Relaxed structures: HfTiO4

One point defect at a time was put into HfTiO4: O vacancy (site 1 of 4); Ti vacancy; Hf vacancy. The perfect cell has 24 atoms. Its lattice was held, and the atoms relaxed.

A neutral O vacancy (site 1 of 4) in HfTiO4 (P21), 24-atom cell, relaxed in PBEsol (VASP):
23
Lattice="-4.8299 4.922 0.0032 -4.8299 -4.922 0.0032 4.8266 0 5.0738" pbc="T T T"
Ti -8.353 1.2 0.136
Ti -3.499 1.248 0.171
O -4.547 -0.606 0.65
O -4.595 4.362 0.648
O -2.291 -2.489 1.153
O -2.147 2.435 1.166
O -7.049 -0.035 1.293
O -2.235 -0.012 1.298
O -4.423 1.793 1.85
Hf -3.54 3.674 2.35
Hf -3.523 -1.22 2.384
Hf -1.318 -3.731 2.719
Hf -1.299 1.195 2.731
O -5.282 -0.684 3.218
O -0.443 -0.687 3.215
O -2.605 -2.487 3.77
O -2.58 2.436 3.76
O -2.637 -0.01 3.913
O 2.155 -0.011 3.932
O -0.213 1.85 4.373
O -0.272 -3.057 4.502
Ti -1.263 -1.247 4.936
Ti 3.486 -1.213 4.923

A neutral Ti vacancy in HfTiO4 (P21), 24-atom cell, spin-polarized, relaxed in PBEsol (VASP):
23
Lattice="-4.8299 4.922 0.0032 -4.8299 -4.922 0.0032 4.8266 0 5.0738" pbc="T T T"
Ti -3.511 1.233 0.166
O -4.574 -0.547 0.63
O -4.637 3.96 0.634
O -2.16 2.442 1.081
O -2.231 -0.01 1.208
O -1.985 -2.389 1.288
O -6.964 -0.063 1.355
O -4.305 1.693 1.946
O -4.425 -3.089 1.991
Hf -3.523 -1.256 2.312
Hf -3.519 3.692 2.322
Hf -1.304 -3.713 2.717
Hf -1.368 1.185 2.681
O -0.409 -0.694 3.216
O -5.213 -0.633 3.307
O -2.502 2.535 3.664
O -2.657 -2.503 3.803
O -2.605 -0.07 3.819
O 2.131 0.024 3.9
O -0.278 1.736 4.401
O -0.461 -2.871 4.577
Ti -1.396 -1.104 4.901
Ti -1.43 3.624 4.897

A neutral Hf vacancy in HfTiO4 (P21), 24-atom cell, spin-polarized, relaxed in PBEsol (VASP):
23
Lattice="-4.8299 4.922 0.0032 -4.8299 -4.922 0.0032 4.8266 0 5.0738" pbc="T T T"
Ti -3.475 -3.652 0.15
Ti -3.423 1.294 0.224
O -4.631 -0.316 0.328
O -4.496 4.349 0.479
O -2.196 -2.548 1.084
O -2.141 0.035 1.116
O -2.106 2.469 1.286
O -6.788 -0.08 1.455
O -4.407 1.849 1.804
O 0.531 0.94 1.916
Hf -3.568 3.745 2.344
Hf -1.385 1.048 2.728
Hf -1.317 -3.488 2.763
O -0.629 -0.992 3.116
O -5.358 -0.511 3.332
O -2.622 2.502 3.747
O 2.046 0.007 3.886
O -2.644 -2.472 3.978
O -2.499 0.1 4.137
O -0.216 1.956 4.308
O -0.226 -2.99 4.555
Ti 3.316 -1.191 4.895
Ti -1.385 -1.265 4.964
